Relaxed structures: ScInGa2O6

In ScInGa2O6, every O atom was replaced by S or Se. Each began in the structure of ScInGa2O6, and the atoms and the lattice relaxed within its symmetry.

ScInGa2O6 (Imm2), relaxed in r2SCAN:
{"group": "Imm2", "cell": {"a": 3.299, "b": 23.821, "c": 5.736}, "sites": [["Ga", "2a", 0, 0, 0.6642], ["Ga", "2b", 0, 0.5, 0.6643], ["Ga", "4d", 0, 0.2504, 0.3357], ["In", "4d", 0, 0.3743, 0.9999], ["O", "2a", 0, 0, 0.9973], ["O", "2b", 0, 0.5, 0.997], ["O", "4d", 0, 0.082, 0.6702], ["O", "4d", 0, 0.1682, 0.3266], ["O", "4d", 0, 0.2513, 0.0028], ["O", "4d", 0, 0.3322, 0.3428], ["O", "4d", 0, 0.418, 0.6599], ["Sc", "4d", 0, 0.1242, 0.0005]]}

ScInGa2O6 (Imm2), relaxed in r2SCANh:
{"group": "Imm2", "cell": {"a": 3.29, "b": 23.764, "c": 5.717}, "sites": [["Ga", "2a", 0, 0, 0.3355], ["Ga", "2b", 0, 0.5, 0.3356], ["Ga", "4d", 0, 0.2504, 0.6645], ["In", "4d", 0, 0.3744, 0.0001], ["O", "2a", 0, 0, 0.0024], ["O", "2b", 0, 0.5, 0.0028], ["O", "4d", 0, 0.082, 0.3299], ["O", "4d", 0, 0.1682, 0.6726], ["O", "4d", 0, 0.251, 0.9974], ["O", "4d", 0, 0.3322, 0.658], ["O", "4d", 0, 0.418, 0.3398], ["Sc", "4d", 0, 0.1244, 0.9996]]}

ScInGa2S6 (Imm2), unstable to distortion according to a learned potential, relaxed in PBEsol:
{"group": "Imm2", "cell": {"a": 3.843, "b": 32.817, "c": 6.69}, "sites": [["Ga", "2a", 0, 0, 0.345], ["Ga", "2b", 0, 0.5, 0.3421], ["Ga", "4d", 0, 0.2296, 0.6402], ["In", "4d", 0, 0.1186, 0.0168], ["S", "2a", 0, 0, 0.0108], ["S", "2b", 0, 0.5, 0.0106], ["S", "4d", 0, 0.0759, 0.3505], ["S", "4d", 0, 0.1611, 0.653], ["S", "4d", 0, 0.2409, 0.0023], ["S", "4d", 0, 0.3392, 0.6691], ["S", "4d", 0, 0.4213, 0.3304], ["Sc", "4d", 0, 0.381, 0.9833]]}

ScInGa2S6 (Imm2), unstable to distortion according to a learned potential, relaxed in r2SCANh:
{"group": "Imm2", "cell": {"a": 3.834, "b": 33.258, "c": 6.717}, "sites": [["Ga", "2a", 0, 0, 0.3469], ["Ga", "2b", 0, 0.5, 0.3437], ["Ga", "4d", 0, 0.2284, 0.6341], ["In", "4d", 0, 0.118, 0.019], ["S", "2a", 0, 0, 0.013], ["S", "2b", 0, 0.5, 0.0136], ["S", "4d", 0, 0.0755, 0.3502], ["S", "4d", 0, 0.1613, 0.656], ["S", "4d", 0, 0.2438, 0.9927], ["S", "4d", 0, 0.3406, 0.6704], ["S", "4d", 0, 0.4215, 0.3326], ["Sc", "4d", 0, 0.3815, 0.9864]]}

ScInGa2S6 (Imm2), unstable to distortion according to a learned potential, relaxed in HSE06:
{"group": "Imm2", "cell": {"a": 3.842, "b": 33.272, "c": 6.744}, "sites": [["Ga", "2a", 0, 0, 0.6521], ["Ga", "2b", 0, 0.5, 0.6554], ["Ga", "4d", 0, 0.2282, 0.3693], ["In", "4d", 0, 0.1175, 0.9791], ["S", "2a", 0, 0, 0.9858], ["S", "2b", 0, 0.5, 0.9852], ["S", "4d", 0, 0.0753, 0.6485], ["S", "4d", 0, 0.161, 0.3448], ["S", "4d", 0, 0.2438, 0.0099], ["S", "4d", 0, 0.3413, 0.3293], ["S", "4d", 0, 0.4215, 0.667], ["Sc", "4d", 0, 0.3816, 0.0129]]}

ScInGa2Se6 (Imm2), unstable to distortion according to a learned potential, relaxed in PBEsol:
{"group": "Imm2", "cell": {"a": 4.049, "b": 34.582, "c": 7.028}, "sites": [["Ga", "2a", 0, 0, 0.6574], ["Ga", "2b", 0, 0.5, 0.6605], ["Ga", "4d", 0, 0.2299, 0.3573], ["In", "4d", 0, 0.1179, 0.981], ["Sc", "4d", 0, 0.3796, 0.0192], ["Se", "2a", 0, 0, 0.9913], ["Se", "2b", 0, 0.5, 0.9932], ["Se", "4d", 0, 0.0766, 0.6475], ["Se", "4d", 0, 0.1608, 0.3477], ["Se", "4d", 0, 0.2379, 0.9878], ["Se", "4d", 0, 0.3386, 0.3365], ["Se", "4d", 0, 0.4209, 0.6718]]}

ScInGa2Se6 (Imm2), unstable to distortion according to a learned potential, relaxed in r2SCANh:
{"group": "Imm2", "cell": {"a": 4.009, "b": 35.151, "c": 7.099}, "sites": [["Ga", "2a", 0, 0, 0.3512], ["Ga", "2b", 0, 0.5, 0.3477], ["Ga", "4d", 0, 0.2279, 0.619], ["In", "4d", 0, 0.1169, 0.0266], ["Sc", "4d", 0, 0.3807, 0.9862], ["Se", "2a", 0, 0, 0.0186], ["Se", "2b", 0, 0.5, 0.0191], ["Se", "4d", 0, 0.0755, 0.3528], ["Se", "4d", 0, 0.161, 0.6556], ["Se", "4d", 0, 0.2412, 0.9876], ["Se", "4d", 0, 0.3404, 0.6701], ["Se", "4d", 0, 0.4211, 0.3337]]}

ScInGa2Se6 (Imm2), unstable to distortion according to a learned potential, relaxed in HSE06:
{"group": "Imm2", "cell": {"a": 4.018, "b": 35.166, "c": 7.139}, "sites": [["Ga", "2a", 0, 0, 0.6474], ["Ga", "2b", 0, 0.5, 0.6511], ["Ga", "4d", 0, 0.2277, 0.3862], ["In", "4d", 0, 0.1163, 0.9705], ["Sc", "4d", 0, 0.3807, 0.0132], ["Se", "2a", 0, 0, 0.9797], ["Se", "2b", 0, 0.5, 0.9792], ["Se", "4d", 0, 0.0754, 0.6454], ["Se", "4d", 0, 0.1607, 0.345], ["Se", "4d", 0, 0.2411, 0.0161], ["Se", "4d", 0, 0.3409, 0.3293], ["Se", "4d", 0, 0.421, 0.6656]]}
